Relaxed structures: MgSnSi2O6

One point defect at a time was put into MgSnSi2O6: Mg-on-Sn antisite; Mg interstitial. The perfect cell has 60 atoms. Its lattice was held, and the atoms relaxed.

MgSnSi2O6 (C2/c), relaxed in r2SCAN+D3(BJ)-ATM:
{"group": "C2/c", "cell": {"a": 10.682, "b": 9.546, "c": 5.424, "beta": 109.29}, "sites": [["Mg", "4e", 0, 0.2046, 0.25], ["O", "8f", 0.0927, 0.1845, 0.6226], ["O", "8f", 0.1401, 0.3082, 0.1688], ["O", "8f", 0.2245, 0.0119, 0.4514], ["Si", "8f", 0.2299, 0.0963, 0.7201], ["Sn", "4e", 0, 0.3537, 0.75]]}

A neutral Mg-on-Sn antisite in MgSnSi2O6 (C2/c), 60-atom cell, relaxed in HSE06:
{"group": "C2", "cell": {"a": 17.639, "b": 9.736, "c": 10.239, "beta": 114.31}, "sites": [["Mg", "2a", 0, 0.2916, 0], ["Mg", "2b", 0, 0.3727, 0.5], ["Mg", "2b", 0, 0.8874, 0.5], ["Mg", "4c", 0.1635, 0.8042, 0.6635], ["Mg", "4c", 0.1658, 0.8732, 0.1595], ["O", "4c", 0.0045, 0.0986, 0.7964], ["O", "4c", 0.007, 0.5741, 0.2788], ["O", "4c", 0.0694, 0.265, 0.4313], ["O", "4c", 0.0734, 0.3941, 0.9336], ["O", "4c", 0.0745, 0.8893, 0.9674], ["O", "4c", 0.0769, 0.7621, 0.4787], ["O", "4c", 0.084, 0.9231, 0.7063], ["O", "4c", 0.0923, 0.4018, 0.6848], ["O", "4c", 0.0951, 0.2732, 0.1871], ["O", "4c", 0.096, 0.7678, 0.2307], ["O", "4c", 0.1596, 0.0752, 0.3822], ["O", "4c", 0.16, 0.5911, 0.8864], ["O", "4c", 0.1721, 0.0727, 0.95], ["O", "4c", 0.1741, 0.5876, 0.4441], ["O", "4c", 0.2382, 0.8945, 0.5965], ["O", "4c", 0.2412, 0.77, 0.0998], ["O", "4c", 0.2423, 0.4026, 0.6522], ["O", "4c", 0.2452, 0.2682, 0.1506], ["Si", "4c", 0.0797, 0.4883, 0.8099], ["Si", "4c", 0.0811, 0.1805, 0.3069], ["Si", "4c", 0.0836, 0.9928, 0.8496], ["Si", "4c", 0.0887, 0.6753, 0.3554], ["Si", "4c", 0.2455, 0.9884, 0.4739], ["Si", "4c", 0.2469, 0.676, 0.9754], ["Sn", "2a", 0, 0.7275, 0], ["Sn", "4c", 0.1682, 0.2359, 0.6682], ["Sn", "4c", 0.1687, 0.435, 0.1662]]}

A neutral Mg-on-Sn antisite in MgSnSi2O6 (C2/c), 60-atom cell, relaxed in PBEsol:
{"group": "C2", "cell": {"a": 17.663, "b": 9.621, "c": 10.287, "beta": 114.34}, "sites": [["Mg", "2a", 0, 0.2869, 0], ["Mg", "2b", 0, 0.3743, 0.5], ["Mg", "2b", 0, 0.8958, 0.5], ["Mg", "4c", 0.163, 0.8035, 0.6655], ["Mg", "4c", 0.1661, 0.8751, 0.1614], ["O", "4c", 0.0042, 0.1005, 0.806], ["O", "4c", 0.0071, 0.5716, 0.2821], ["O", "4c", 0.0682, 0.2598, 0.4326], ["O", "4c", 0.0745, 0.3931, 0.9357], ["O", "4c", 0.0751, 0.8839, 0.9684], ["O", "4c", 0.0763, 0.766, 0.479], ["O", "4c", 0.0829, 0.9263, 0.7062], ["O", "4c", 0.093, 0.3974, 0.6852], ["O", "4c", 0.0943, 0.7691, 0.2293], ["O", "4c", 0.0956, 0.2799, 0.1891], ["O", "4c", 0.1595, 0.0727, 0.3773], ["O", "4c", 0.1598, 0.5934, 0.8836], ["O", "4c", 0.1721, 0.0714, 0.9541], ["O", "4c", 0.1743, 0.5895, 0.4455], ["O", "4c", 0.2383, 0.8952, 0.5996], ["O", "4c", 0.2413, 0.3969, 0.6493], ["O", "4c", 0.2423, 0.7702, 0.1029], ["O", "4c", 0.2449, 0.2738, 0.149], ["Si", "4c", 0.0803, 0.4862, 0.8098], ["Si", "4c", 0.0813, 0.1813, 0.3053], ["Si", "4c", 0.0831, 0.9919, 0.8521], ["Si", "4c", 0.088, 0.677, 0.356], ["Si", "4c", 0.2459, 0.9866, 0.4746], ["Si", "4c", 0.2473, 0.6782, 0.9756], ["Sn", "2a", 0, 0.7206, 0], ["Sn", "4c", 0.168, 0.2276, 0.6677], ["Sn", "4c", 0.1686, 0.4432, 0.1656]]}

A neutral Mg-on-Sn antisite in MgSnSi2O6 (C2/c), 60-atom cell, relaxed in r2SCAN:
{"group": "C2", "cell": {"a": 17.6, "b": 9.624, "c": 10.266, "beta": 114.36}, "sites": [["Mg", "2a", 0, 0.2869, 0], ["Mg", "2b", 0, 0.3784, 0.5], ["Mg", "2b", 0, 0.8903, 0.5], ["Mg", "4c", 0.1635, 0.7996, 0.6638], ["Mg", "4c", 0.166, 0.8774, 0.1598], ["O", "4c", 0.0052, 0.1001, 0.7968], ["O", "4c", 0.0079, 0.5719, 0.2782], ["O", "4c", 0.0696, 0.268, 0.4318], ["O", "4c", 0.0742, 0.888, 0.9675], ["O", "4c", 0.0744, 0.3903, 0.9343], ["O", "4c", 0.0763, 0.7624, 0.4779], ["O", "4c", 0.084, 0.9203, 0.7069], ["O", "4c", 0.0931, 0.4022, 0.6854], ["O", "4c", 0.0951, 0.7714, 0.2298], ["O", "4c", 0.0956, 0.2737, 0.188], ["O", "4c", 0.1587, 0.0732, 0.3831], ["O", "4c", 0.159, 0.5937, 0.887], ["O", "4c", 0.1728, 0.0711, 0.9506], ["O", "4c", 0.1751, 0.5894, 0.4429], ["O", "4c", 0.2391, 0.8904, 0.5976], ["O", "4c", 0.2416, 0.402, 0.6509], ["O", "4c", 0.2423, 0.7735, 0.101], ["O", "4c", 0.2446, 0.269, 0.1498], ["Si", "4c", 0.0798, 0.4871, 0.811], ["Si", "4c", 0.0811, 0.1816, 0.3078], ["Si", "4c", 0.0837, 0.9914, 0.8496], ["Si", "4c", 0.0887, 0.6766, 0.3543], ["Si", "4c", 0.2455, 0.9868, 0.4753], ["Si", "4c", 0.2469, 0.6776, 0.9765], ["Sn", "2a", 0, 0.7249, 0], ["Sn", "4c", 0.1678, 0.2338, 0.6681], ["Sn", "4c", 0.1688, 0.4372, 0.1664]]}

A neutral Mg-on-Sn antisite in MgSnSi2O6 (C2/c), 60-atom cell, relaxed in r2SCAN+D3(BJ)-ATM:
{"group": "C2", "cell": {"a": 17.561, "b": 9.546, "c": 10.259, "beta": 114.4}, "sites": [["Mg", "2a", 0, 0.2853, 0], ["Mg", "2b", 0, 0.3794, 0.5], ["Mg", "2b", 0, 0.8931, 0.5], ["Mg", "4c", 0.1632, 0.799, 0.6644], ["Mg", "4c", 0.1661, 0.8783, 0.1604], ["O", "4c", 0.0051, 0.1007, 0.8002], ["O", "4c", 0.008, 0.5708, 0.2794], ["O", "4c", 0.0691, 0.2665, 0.4321], ["O", "4c", 0.0742, 0.8858, 0.9679], ["O", "4c", 0.075, 0.3896, 0.935], ["O", "4c", 0.076, 0.7635, 0.4781], ["O", "4c", 0.0836, 0.9209, 0.7072], ["O", "4c", 0.0934, 0.4007, 0.6856], ["O", "4c", 0.0943, 0.7724, 0.2294], ["O", "4c", 0.0958, 0.2763, 0.1887], ["O", "4c", 0.1586, 0.0723, 0.3814], ["O", "4c", 0.1588, 0.5949, 0.8857], ["O", "4c", 0.1728, 0.0705, 0.9523], ["O", "4c", 0.1752, 0.5901, 0.4433], ["O", "4c", 0.2392, 0.8899, 0.5983], ["O", "4c", 0.2411, 0.4, 0.65], ["O", "4c", 0.2429, 0.7741, 0.1019], ["O", "4c", 0.2444, 0.2712, 0.1494], ["Si", "4c", 0.08, 0.4863, 0.8109], ["Si", "4c", 0.0811, 0.1821, 0.3071], ["Si", "4c", 0.0835, 0.9908, 0.8506], ["Si", "4c", 0.0885, 0.6772, 0.3546], ["Si", "4c", 0.2456, 0.986, 0.4754], ["Si", "4c", 0.2471, 0.6786, 0.9764], ["Sn", "2a", 0, 0.7223, 0], ["Sn", "4c", 0.1677, 0.2309, 0.6679], ["Sn", "4c", 0.1689, 0.4403, 0.1664]]}
